Relaxed structures: Pt3ZrTeSe7

A uniaxial stress strained Pt3ZrTeSe7 along [11-20]. Positive strain is tensile. The atoms and the rest of the lattice relaxed, so that the only stress is the imposed one.

Pt3ZrTeSe7 (P3m1), relaxed in rev-vdW-DF2 (VASP):
{"group": "P3m1", "cell": {"a": 3.809, "c": 21.489}, "sites": [["Pt", "1a", 0, 0, 0.0062], ["Pt", "1a", 0, 0, 0.2357], ["Pt", "1a", 0, 0, 0.7599], ["Se", "1b", "1/3", "2/3", 0.066], ["Se", "1b", "1/3", "2/3", 0.2955], ["Se", "1b", "1/3", "2/3", 0.5699], ["Se", "1c", "2/3", "1/3", 0.1766], ["Se", "1c", "2/3", "1/3", 0.4223], ["Se", "1c", "2/3", "1/3", 0.6977], ["Se", "1c", "2/3", "1/3", 0.9468], ["Te", "1b", "1/3", "2/3", 0.8271], ["Zr", "1a", 0, 0, 0.4963]]}

Pt3ZrTeSe7 (P3m1), -3% uniaxial strain along [11-20], relaxed in r2SCAN+D3(BJ) (VASP):
{"group": "Cm", "cell": {"a": 6.585, "b": 3.662, "c": 22.605, "beta": 91.21}, "sites": [["Pt", "2a", 0.0015, 0, 0.9907], ["Pt", "2a", 0.0041, 0, 0.7605], ["Pt", "2a", 0.4945, 0.5, 0.246], ["Se", "2a", 0.1647, 0.5, 0.4342], ["Se", "2a", 0.1676, 0.5, 0.9334], ["Se", "2a", 0.1702, 0.5, 0.7029], ["Se", "2a", 0.3281, 0, 0.3058], ["Se", "2a", 0.3351, 0, 0.5754], ["Se", "2a", 0.3352, 0, 0.0482], ["Se", "2a", 0.3378, 0, 0.8174], ["Te", "2a", 0.1614, 0.5, 0.1809], ["Zr", "2a", 0.4999, 0.5, 0.5046]]}

Pt3ZrTeSe7 (P3m1), -3% uniaxial strain along [11-20], relaxed in rev-vdW-DF2 (VASP):
{"group": "Cm", "cell": {"a": 6.651, "b": 3.695, "c": 21.833, "beta": 91.22}, "sites": [["Pt", "2a", 0.001, 0, 0.993], ["Pt", "2a", 0.0029, 0, 0.7628], ["Pt", "2a", 0.4961, 0.5, 0.2423], ["Se", "2a", 0.165, 0.5, 0.4306], ["Se", "2a", 0.167, 0.5, 0.9331], ["Se", "2a", 0.1692, 0.5, 0.7028], ["Se", "2a", 0.3295, 0, 0.3044], ["Se", "2a", 0.3347, 0, 0.0526], ["Se", "2a", 0.3349, 0, 0.5776], ["Se", "2a", 0.3366, 0, 0.822], ["Te", "2a", 0.1631, 0.5, 0.1747], ["Zr", "2a", 0.4999, 0.5, 0.5039]]}

Pt3ZrTeSe7 (P3m1), -1.5% uniaxial strain along [11-20], relaxed in r2SCAN+D3(BJ) (VASP):
{"group": "Cm", "cell": {"a": 6.562, "b": 3.719, "c": 22.383, "beta": 90.6}, "sites": [["Pt", "2a", 0.0006, 0, 0.9913], ["Pt", "2a", 0.0017, 0, 0.7615], ["Pt", "2a", 0.4978, 0.5, 0.2445], ["Se", "2a", 0.1656, 0.5, 0.4338], ["Se", "2a", 0.1669, 0.5, 0.9339], ["Se", "2a", 0.168, 0.5, 0.7038], ["Se", "2a", 0.3314, 0, 0.3045], ["Se", "2a", 0.3342, 0, 0.5755], ["Se", "2a", 0.3342, 0, 0.0488], ["Se", "2a", 0.3353, 0, 0.8185], ["Te", "2a", 0.1646, 0.5, 0.1795], ["Zr", "2a", 0.4998, 0.5, 0.5044]]}

Pt3ZrTeSe7 (P3m1), -1.5% uniaxial strain along [11-20], relaxed in rev-vdW-DF2 (VASP):
{"group": "Cm", "cell": {"a": 6.625, "b": 3.752, "c": 21.646, "beta": 90.59}, "sites": [["Pt", "2a", 0.0005, 0, 0.9935], ["Pt", "2a", 0.001, 0, 0.7636], ["Pt", "2a", 0.4986, 0.5, 0.2411], ["Se", "2a", 0.1658, 0.5, 0.4303], ["Se", "2a", 0.1668, 0.5, 0.9335], ["Se", "2a", 0.1675, 0.5, 0.7037], ["Se", "2a", 0.3319, 0, 0.3032], ["Se", "2a", 0.334, 0, 0.5777], ["Se", "2a", 0.334, 0, 0.053], ["Se", "2a", 0.3346, 0, 0.8228], ["Te", "2a", 0.1655, 0.5, 0.1737], ["Zr", "2a", 0.4998, 0.5, 0.5038]]}

Pt3ZrTeSe7 (P3m1), +1.5% uniaxial strain along [11-20], relaxed in r2SCAN+D3(BJ) (VASP):
{"group": "Cm", "cell": {"a": 6.517, "b": 3.832, "c": 21.906, "beta": 90.61}, "sites": [["Pt", "2a", 0.0007, 0, 0.9932], ["Pt", "2a", 0.0014, 0, 0.7639], ["Pt", "2a", 0.4982, 0.5, 0.2408], ["Se", "2a", 0.1651, 0.5, 0.3011], ["Se", "2a", 0.1674, 0.5, 0.5756], ["Se", "2a", 0.1677, 0.5, 0.0507], ["Se", "2a", 0.1685, 0.5, 0.821], ["Se", "2a", 0.3321, 0, 0.4325], ["Se", "2a", 0.3335, 0, 0.9354], ["Se", "2a", 0.3343, 0, 0.706], ["Te", "2a", 0.3315, 0, 0.1758], ["Zr", "2a", 0.4997, 0.5, 0.5039]]}

Pt3ZrTeSe7 (P3m1), +1.5% uniaxial strain along [11-20], relaxed in rev-vdW-DF2 (VASP):
{"group": "Cm", "cell": {"a": 6.57, "b": 3.866, "c": 21.337, "beta": 90.59}, "sites": [["Pt", "2a", 0.0008, 0, 0.9943], ["Pt", "2a", 0.0009, 0, 0.7648], ["Pt", "2a", 0.4984, 0.5, 0.2393], ["Se", "2a", 0.1652, 0.5, 0.3014], ["Se", "2a", 0.1672, 0.5, 0.5776], ["Se", "2a", 0.1677, 0.5, 0.0536], ["Se", "2a", 0.1679, 0.5, 0.8239], ["Se", "2a", 0.3324, 0, 0.4299], ["Se", "2a", 0.3337, 0, 0.9344], ["Se", "2a", 0.334, 0, 0.7051], ["Te", "2a", 0.3319, 0, 0.1722], ["Zr", "2a", 0.4998, 0.5, 0.5036]]}

Pt3ZrTeSe7 (P3m1), +3% uniaxial strain along [11-20], relaxed in r2SCAN+D3(BJ) (VASP):
{"group": "Cm", "cell": {"a": 6.494, "b": 3.889, "c": 21.685, "beta": 91.18}, "sites": [["Pt", "2a", 0.0011, 0, 0.9938], ["Pt", "2a", 0.0021, 0, 0.7649], ["Pt", "2a", 0.4971, 0.5, 0.2394], ["Se", "2a", 0.1642, 0.5, 0.2999], ["Se", "2a", 0.1681, 0.5, 0.5757], ["Se", "2a", 0.1685, 0.5, 0.0514], ["Se", "2a", 0.1696, 0.5, 0.8221], ["Se", "2a", 0.3311, 0, 0.432], ["Se", "2a", 0.3334, 0, 0.9359], ["Se", "2a", 0.3347, 0, 0.7069], ["Te", "2a", 0.3305, 0, 0.1744], ["Zr", "2a", 0.4995, 0.5, 0.5037]]}

Pt3ZrTeSe7 (P3m1), +3% uniaxial strain along [11-20], relaxed in rev-vdW-DF2 (VASP):
{"group": "Cm", "cell": {"a": 6.542, "b": 3.923, "c": 21.207, "beta": 91.15}, "sites": [["Pt", "2a", 0.001, 0, 0.9943], ["Pt", "2a", 0.0012, 0, 0.7652], ["Pt", "2a", 0.4979, 0.5, 0.2389], ["Se", "2a", 0.1647, 0.5, 0.3009], ["Se", "2a", 0.1679, 0.5, 0.5776], ["Se", "2a", 0.1682, 0.5, 0.0535], ["Se", "2a", 0.1686, 0.5, 0.8242], ["Se", "2a", 0.3317, 0, 0.4298], ["Se", "2a", 0.3334, 0, 0.9345], ["Se", "2a", 0.3341, 0, 0.7056], ["Te", "2a", 0.3317, 0, 0.172], ["Zr", "2a", 0.4997, 0.5, 0.5036]]}

Pt3ZrTeSe7 (P3m1), +3% uniaxial strain along [11-20], other dimensions held, relaxed in r2SCAN+D3(BJ) (VASP):
{"group": "Cm", "cell": {"a": 6.539, "b": 3.889, "c": 22.149, "beta": 90.0}, "sites": [["Pt", "2a", 0.0003, 0, 0.0072], ["Pt", "2a", 0.007, 0, 0.2351], ["Pt", "2a", 0.4917, 0.5, 0.7601], ["Se", "2a", 0.1559, 0.5, 0.701], ["Se", "2a", 0.1647, 0.5, 0.9509], ["Se", "2a", 0.1654, 0.5, 0.4256], ["Se", "2a", 0.1714, 0.5, 0.1792], ["Se", "2a", 0.3357, 0, 0.0637], ["Se", "2a", 0.3362, 0, 0.5659], ["Se", "2a", 0.3425, 0, 0.2917], ["Te", "2a", 0.3285, 0, 0.8236], ["Zr", "2a", 0.0007, 0, 0.4959]]}

Pt3ZrTeSe7 (P3m1), +3% uniaxial strain along [11-20], other dimensions held, relaxed in rev-vdW-DF2 (VASP):
{"group": "Cm", "cell": {"a": 6.597, "b": 3.923, "c": 21.488, "beta": 90.0}, "sites": [["Pt", "2a", 0.0004, 0, 0.0058], ["Pt", "2a", 0.0061, 0, 0.2334], ["Pt", "2a", 0.4925, 0.5, 0.7626], ["Se", "2a", 0.1566, 0.5, 0.7016], ["Se", "2a", 0.1649, 0.5, 0.9476], ["Se", "2a", 0.1654, 0.5, 0.4235], ["Se", "2a", 0.1707, 0.5, 0.1754], ["Se", "2a", 0.3357, 0, 0.0645], ["Se", "2a", 0.3363, 0, 0.5688], ["Se", "2a", 0.3417, 0, 0.292], ["Te", "2a", 0.3292, 0, 0.8284], ["Zr", "2a", 0.0006, 0, 0.4963]]}
